Relaxed structures: MnSe

Biaxial strain was applied to MnSe in the (110) plane. Positive strain is tensile. The atoms and the rest of the lattice relaxed, so that the only stress is the imposed one.

MnSe (I-4m2), -1.2% biaxial strain in the (110) plane, spin-polarized, relaxed in PBE (VASP):
{"group": "F222", "cell": {"a": 5.645, "b": 5.787, "c": 5.954}, "sites": [["Mn", "4a", 0, 0, 0], ["Se", "4d", 0.25, 0.25, 0.75]]}

MnSe (I-4m2), -2.4% biaxial strain in the (110) plane, spin-polarized, relaxed in PBE (VASP):
{"group": "F222", "cell": {"a": 5.576, "b": 5.716, "c": 6.049}, "sites": [["Mn", "4a", 0, 0, 0], ["Se", "4d", 0.25, 0.25, 0.75]]}

MnSe (I-4m2), -3.6% biaxial strain in the (110) plane, spin-polarized, relaxed in PBE (VASP):
{"group": "F222", "cell": {"a": 5.508, "b": 5.646, "c": 6.141}, "sites": [["Mn", "4a", 0, 0, 0], ["Se", "4d", 0.25, 0.25, 0.75]]}

MnSe (I-4m2), -3.6% biaxial strain in the (110) plane, other dimensions held, spin-polarized, relaxed in PBE (VASP):
{"group": "F222", "cell": {"a": 5.508, "b": 5.646, "c": 5.857}, "sites": [["Mn", "4a", 0, 0, 0], ["Se", "4d", 0.25, 0.25, 0.75]]}
